Relaxed structures: ZrO2

The amount of N in ZrO2 was varied, by putting it in place of one O atom (3-fold site) in cells of 24 and 12 atoms. In each cell the atoms and the lattice relaxed.

N substituting for O (3-fold site) in ZrO2 (Pnma), 6.25% N, spin-polarized, relaxed in PBEsol (VASP):
24
Lattice="-0.013 3.4327 5.4165 -0.013 -3.4327 5.4165 7.6564 0 -0.0185" pbc="T T T"
Zr 2.533 0.852 1.92
O 6.562 -0.858 1.997
O 4.671 0.857 2.115
O 2.986 -0.858 3.282
O 1.081 0.878 3.408
Zr 5.123 -0.858 3.477
Zr 1.267 -0.858 4.569
Zr 1.288 2.575 4.632
O 4.912 -2.577 4.703
O 4.912 0.861 4.703
O 6.78 -0.858 4.825
O 6.811 2.575 4.83
O 0.821 -2.538 6.021
N 2.759 -0.858 6.049
O 0.821 0.821 6.021
O 2.704 2.575 6.117
Zr 6.344 -2.569 6.191
Zr 6.344 0.852 6.191
Zr 2.52 0.864 7.337
O 6.534 -0.858 7.415
O 4.658 0.86 7.532
O 2.966 -0.858 8.719
O 1.068 0.839 8.824
Zr 5.101 -0.858 8.899

N substituting for O (3-fold site) in ZrO2 (Pnma), 12.5% N, spin-polarized, relaxed in PBEsol (VASP):
12
Lattice="0 3.4395 0 -0.0215 0 5.4188 7.678 0 -0.0302" pbc="T T T"
O 0.825 0.86 0.614
N 2.769 2.58 0.628
Zr 6.374 0.86 0.778
Zr 2.547 0.86 1.907
O 6.565 2.58 2.001
O 4.688 0.86 2.119
O 2.99 2.58 3.296
O 1.079 0.86 3.397
Zr 5.124 2.58 3.482
Zr 1.259 2.58 4.571
O 4.921 0.86 4.707
O 6.797 2.58 4.832
